Relaxed structures from a DFT study of In on Ti's site in TiO2 (P42/mnm)

They can include metastable forms and reference structures, such as a clean host or a free molecule. Learned potentials proposed many of the starting structures, and made any amorphous part.

A periodic cell (InO52Ti25, charge -1), relaxed in HSE06:
78
Lattice="9.1927 0 -2.9531 0 4.5963 -8.8593 4.5963 9.1927 0" pbc="T T T"
Ti 6.921 6.874 -10.339
O 10.084 8.293 -10.322
O 8.292 10.07 -10.336
Ti 11.512 11.462 -10.323
O 10.076 12.892 -10.32
O 8.234 5.547 -10.167
Ti 4.621 4.631 -8.856
O 10.601 6.008 -8.855
O 1.485 6.074 -8.856
O 3.226 7.825 -8.854
Ti 4.617 9.183 -8.881
O 5.988 10.628 -8.857
O 7.768 12.406 -8.857
O 12.366 12.38 -8.862
Ti 9.22 4.621 -8.798
O 5.958 6.024 -8.833
O 7.767 7.815 -8.836
Ti 9.174 9.208 -8.844
O 10.568 10.588 -8.849
O 5.481 3.709 -7.394
O 3.696 5.497 -7.368
O 8.29 5.504 -7.355
Ti 2.337 6.931 -7.38
Ti 6.922 6.894 -7.377
Ti 11.477 6.911 -7.379
O 5.497 8.315 -7.386
O 10.082 8.293 -7.378
O 3.701 10.098 -7.38
O 8.292 10.082 -7.375
O 12.888 10.099 -7.412
Ti 6.89 11.538 -7.384
Ti 11.48 11.506 -7.395
O 0.946 3.646 -7.216
O 3.227 3.18 -5.884
O 7.761 3.218 -5.931
Ti 4.584 4.588 -5.896
Ti 9.178 4.553 -5.867
O 5.997 5.998 -5.906
O 10.581 5.986 -5.918
O 3.203 7.803 -5.891
O 7.788 7.793 -5.903
Ti 4.634 9.203 -5.923
Ti 9.178 9.206 -5.902
O 6.024 10.571 -5.878
O 10.554 10.612 -5.925
O 12.834 10.146 -4.597
O 5.493 8.288 -4.457
Ti 2.306 2.277 -4.419
Ti 6.876 2.258 -4.435
O 0.895 3.69 -4.397
O 5.491 3.708 -4.433
O 10.083 3.691 -4.43
O 3.701 5.496 -4.432
O 8.286 5.475 -4.424
Ti 11.448 6.845 -4.426
Ti 6.885 6.861 -4.437
O 10.087 8.292 -4.441
O 8.303 10.081 -4.416
In 9.185 0.004 -2.952
O 6.017 1.384 -2.952
O 3.215 3.203 -2.959
O 7.796 3.163 -2.952
Ti 4.593 4.593 -2.963
O 6.016 5.976 -2.972
O 10.561 5.962 -2.956
O 12.297 7.715 -2.953
O 3.182 7.782 -2.956
O 7.827 7.765 -2.974
Ti 4.556 9.179 -3.01
O 1.42 1.409 -2.948
Ti 9.176 4.589 -2.915
Ti 9.185 9.134 -2.944
O 5.547 8.245 -1.638
O 3.708 0.898 -1.49
Ti 2.311 2.291 -1.486
O 5.493 3.719 -1.474
O 3.7 5.496 -1.487
Ti 6.856 6.927 -1.477

A periodic cell (InO52Ti25, atomic moments summing to 0.8 μB), relaxed in HSE06:
78
Lattice="9.1927 0 -2.9531 0 4.5963 -8.8593 4.5963 9.1927 0" pbc="T T T"
Ti 6.927 6.88 -10.322
O 10.095 8.276 -10.321
O 8.31 10.046 -10.332
Ti 11.499 11.464 -10.325
O 10.077 12.893 -10.319
O 8.235 5.553 -10.147
Ti 4.61 4.648 -8.871
O 1.488 6.054 -8.866
O 3.221 7.817 -8.856
Ti 4.593 9.205 -8.908
O 5.987 10.632 -8.871
O 10.569 10.59 -8.854
O 7.766 12.404 -8.873
O 12.36 12.387 -8.859
Ti 9.216 4.593 -8.798
O 5.956 6.027 -8.826
O 10.613 6.003 -8.837
O 7.772 7.817 -8.828
Ti 9.236 9.149 -8.804
O 5.468 3.714 -7.391
O 3.693 5.492 -7.366
O 8.294 5.503 -7.352
Ti 2.339 6.923 -7.377
Ti 6.922 6.898 -7.367
O 5.499 8.314 -7.399
O 10.098 8.295 -7.359
O 3.702 10.095 -7.383
O 8.299 10.078 -7.387
O 12.865 10.117 -7.442
Ti 6.88 11.544 -7.38
Ti 11.427 11.557 -7.392
O 0.942 3.654 -7.229
Ti 4.644 9.181 -5.979
O 3.219 3.178 -5.877
O 7.751 3.226 -5.93
Ti 4.579 4.608 -5.893
Ti 9.141 4.593 -5.866
O 5.991 6.003 -5.897
O 10.587 5.997 -5.919
O 3.206 7.796 -5.897
O 7.779 7.795 -5.892
Ti 9.152 9.239 -5.891
O 6.023 10.571 -5.889
O 10.551 10.621 -5.919
O 12.835 10.153 -4.588
O 5.481 8.301 -4.46
Ti 2.286 2.293 -4.427
Ti 6.874 2.272 -4.429
O 0.884 3.682 -4.384
O 5.487 3.718 -4.427
O 10.085 3.691 -4.436
O 3.703 5.5 -4.426
O 8.288 5.475 -4.403
Ti 2.297 6.876 -4.428
Ti 6.847 6.909 -4.42
Ti 11.445 6.865 -4.422
O 10.079 8.294 -4.438
O 8.297 10.082 -4.407
Ti 4.472 9.27 -3.101
O 3.201 3.194 -2.965
Ti 9.224 4.544 -2.961
Ti 4.597 4.571 -2.96
O 12.31 7.715 -2.957
Ti 9.211 9.149 -2.952
In 9.149 0.038 -2.935
O 1.411 1.372 -2.928
O 6.018 1.387 -2.947
O 7.801 3.161 -2.946
O 6.002 5.995 -2.945
O 10.566 5.962 -2.948
O 3.214 7.79 -2.928
O 7.807 7.775 -2.949
O 5.553 8.236 -1.638
O 3.718 0.906 -1.49
Ti 2.32 2.28 -1.477
O 5.491 3.721 -1.475
O 3.685 5.486 -1.487
Ti 7.021 6.772 -1.468

A periodic cell (InO52Ti25, charge +1), relaxed in DD-RSH-CAM:
78
Lattice="9.1927 0 -2.9531 0 4.5963 -8.8593 4.5963 9.1927 0" pbc="T T T"
Ti 6.886 6.945 -10.3
O 10.08 8.199 -10.337
O 8.318 10.055 -10.309
Ti 11.448 11.417 -10.276
O 10.082 12.872 -10.317
O 8.261 5.641 -10.087
Ti 4.614 4.677 -8.88
O 3.075 7.655 -8.867
Ti 4.609 9.248 -8.886
O 5.957 10.661 -8.889
O 7.827 12.372 -8.851
O 12.364 12.367 -8.881
Ti 9.253 4.62 -8.789
O 5.958 6.033 -8.818
O 10.662 6.015 -8.82
O 7.745 7.838 -8.813
Ti 9.185 9.125 -8.778
O 10.579 10.557 -8.827
O 5.494 3.738 -7.387
O 3.673 5.495 -7.386
O 5.467 8.297 -7.394
O 3.673 10.032 -7.393
O 8.299 10.058 -7.388
O 12.888 10.119 -7.422
Ti 6.854 11.61 -7.41
Ti 11.437 11.561 -7.399
O 0.924 3.704 -7.265
O 8.293 5.502 -7.337
Ti 6.893 6.874 -7.343
O 10.094 8.277 -7.345
Ti 11.466 6.865 -7.249
Ti 2.453 7.027 -7.175
O 3.22 3.209 -5.929
O 7.745 3.22 -5.93
Ti 4.573 4.59 -5.902
Ti 9.096 4.555 -5.872
O 5.99 6.011 -5.897
O 10.578 5.967 -5.891
O 7.768 7.795 -5.878
Ti 4.718 9.251 -5.948
Ti 9.161 9.266 -5.895
O 6.029 10.592 -5.941
O 10.541 10.64 -5.923
O 3.231 7.826 -5.824
O 12.798 10.163 -4.607
Ti 2.309 2.309 -4.444
Ti 6.832 2.293 -4.424
O 10.051 3.609 -4.403
O 0.899 3.722 -4.407
O 5.478 3.734 -4.413
O 8.273 5.446 -4.413
O 3.707 5.503 -4.405
Ti 11.397 6.849 -4.379
Ti 6.89 6.934 -4.431
O 5.492 8.313 -4.443
O 10.099 8.291 -4.448
O 8.317 10.093 -4.416
O 1.39 1.453 -3.089
Ti 4.497 9.284 -3.063
O 3.199 3.186 -2.984
Ti 9.22 4.503 -2.953
Ti 4.639 4.686 -2.953
O 7.85 7.747 -2.975
Ti 9.246 9.152 -2.95
In 8.881 0.049 -2.877
O 6.077 1.358 -2.939
O 7.758 3.183 -2.935
O 10.525 5.935 -2.943
O 5.975 6.073 -2.883
O 12.281 7.628 -2.935
O 3.238 7.762 -2.891
Ti 2.364 2.303 -1.595
O 3.827 0.934 -1.544
O 5.456 3.717 -1.466
O 3.649 5.438 -1.461
Ti 7.085 6.823 -1.463
O 5.795 8.681 -1.5
O 1.536 0.676 -0.713

A periodic cell (InO52Ti25, charge -1), relaxed in DD-RSH-CAM:
78
Lattice="9.1927 0 -2.9531 0 4.5963 -8.8593 4.5963 9.1927 0" pbc="T T T"
Ti 6.916 6.875 -10.337
O 10.087 8.293 -10.333
O 8.3 10.064 -10.328
Ti 11.503 11.455 -10.325
O 10.069 12.896 -10.328
O 8.232 5.544 -10.17
Ti 4.623 4.625 -8.858
O 10.614 5.998 -8.855
O 1.489 6.084 -8.865
Ti 4.618 9.184 -8.879
O 5.984 10.633 -8.856
O 7.778 12.389 -8.858
O 12.367 12.37 -8.872
Ti 9.22 4.617 -8.806
O 5.957 6.029 -8.828
O 3.24 7.81 -8.848
O 7.774 7.806 -8.843
Ti 9.183 9.198 -8.846
O 10.582 10.576 -8.841
O 5.486 3.703 -7.392
O 3.702 5.487 -7.379
O 8.301 5.507 -7.357
Ti 2.339 6.925 -7.383
Ti 6.924 6.895 -7.376
Ti 11.478 6.909 -7.379
O 5.507 8.32 -7.381
O 10.08 8.284 -7.377
O 3.701 10.086 -7.389
O 8.304 10.075 -7.377
O 12.897 10.101 -7.408
Ti 6.89 11.531 -7.382
Ti 11.486 11.502 -7.395
O 0.953 3.648 -7.217
O 3.213 3.187 -5.885
O 7.758 3.219 -5.931
Ti 4.585 4.586 -5.899
Ti 9.176 4.56 -5.871
O 6.004 5.996 -5.915
O 10.587 5.985 -5.913
O 3.198 7.803 -5.897
O 7.784 7.793 -5.894
Ti 4.632 9.201 -5.921
Ti 9.18 9.205 -5.9
O 6.029 10.569 -5.878
O 10.57 10.605 -5.923
O 12.829 10.142 -4.595
O 5.482 8.285 -4.457
Ti 2.3 2.283 -4.418
Ti 6.878 2.264 -4.434
O 0.886 3.689 -4.4
O 5.482 3.713 -4.432
O 10.08 3.704 -4.423
O 3.706 5.503 -4.434
O 8.274 5.472 -4.429
Ti 6.882 6.863 -4.437
Ti 11.447 6.853 -4.423
O 10.08 8.302 -4.43
O 8.299 10.087 -4.421
In 9.186 0.003 -2.952
O 6.006 1.401 -2.95
O 3.199 3.216 -2.966
O 7.798 3.158 -2.951
Ti 4.586 4.601 -2.961
O 6.009 5.986 -2.965
O 10.546 5.976 -2.962
O 3.169 7.791 -2.956
O 7.828 7.76 -2.979
Ti 4.557 9.181 -3.002
O 1.419 1.417 -2.938
Ti 9.173 4.59 -2.919
O 12.29 7.708 -2.943
Ti 9.178 9.145 -2.943
O 5.552 8.248 -1.637
O 3.71 0.897 -1.481
Ti 2.315 2.3 -1.485
O 5.484 3.724 -1.48
O 3.695 5.497 -1.477
Ti 6.861 6.924 -1.478

A periodic cell (InO52Ti25, atomic moments summing to 0.8 μB), relaxed in DD-RSH-CAM:
78
Lattice="9.1927 0 -2.9531 0 4.5963 -8.8593 4.5963 9.1927 0" pbc="T T T"
Ti 6.918 6.885 -10.319
O 10.101 8.276 -10.33
O 8.327 10.032 -10.322
Ti 11.492 11.459 -10.329
O 10.071 12.897 -10.326
O 8.228 5.556 -10.14
Ti 4.61 4.644 -8.872
O 1.498 6.054 -8.877
O 3.235 7.803 -8.852
Ti 4.593 9.206 -8.904
O 5.989 10.633 -8.871
O 7.778 12.388 -8.879
O 12.362 12.378 -8.87
Ti 9.216 4.59 -8.801
O 5.954 6.033 -8.825
O 10.624 5.995 -8.833
O 7.784 7.805 -8.83
Ti 9.242 9.141 -8.799
O 10.579 10.581 -8.847
O 12.874 10.115 -7.453
O 5.473 3.71 -7.391
O 3.698 5.482 -7.375
O 8.299 5.505 -7.35
Ti 2.34 6.915 -7.381
Ti 6.921 6.898 -7.365
O 5.51 8.313 -7.395
O 10.098 8.287 -7.352
O 3.699 10.086 -7.399
O 8.309 10.07 -7.383
Ti 6.877 11.54 -7.384
Ti 11.429 11.555 -7.395
O 0.948 3.657 -7.228
Ti 4.642 9.178 -5.989
O 3.206 3.185 -5.881
O 7.747 3.227 -5.933
Ti 4.58 4.606 -5.895
Ti 9.141 4.596 -5.875
O 5.996 6.001 -5.906
O 10.591 5.995 -5.911
O 3.2 7.797 -5.902
O 7.775 7.793 -5.882
Ti 9.154 9.236 -5.889
O 6.027 10.572 -5.894
O 10.562 10.616 -5.92
O 12.827 10.154 -4.589
O 5.468 8.305 -4.458
Ti 2.284 2.296 -4.423
Ti 6.871 2.281 -4.431
O 0.88 3.679 -4.388
O 5.481 3.722 -4.427
O 10.083 3.698 -4.429
O 3.71 5.509 -4.425
O 8.277 5.471 -4.414
Ti 2.302 6.874 -4.423
Ti 6.845 6.91 -4.417
Ti 11.441 6.873 -4.42
O 10.076 8.303 -4.426
O 8.294 10.087 -4.41
Ti 4.462 9.285 -3.097
O 3.19 3.208 -2.969
Ti 9.223 4.54 -2.968
Ti 4.592 4.584 -2.957
O 10.549 5.975 -2.954
O 7.805 7.77 -2.954
In 9.134 0.055 -2.926
O 1.405 1.377 -2.926
O 6.007 1.403 -2.943
O 7.805 3.155 -2.948
O 6 6.003 -2.933
O 12.306 7.711 -2.949
O 3.208 7.796 -2.921
Ti 9.203 9.158 -2.95
O 5.56 8.236 -1.625
O 3.715 0.901 -1.484
Ti 2.323 2.29 -1.48
O 5.484 3.728 -1.484
O 3.684 5.491 -1.475
Ti 7.047 6.748 -1.467
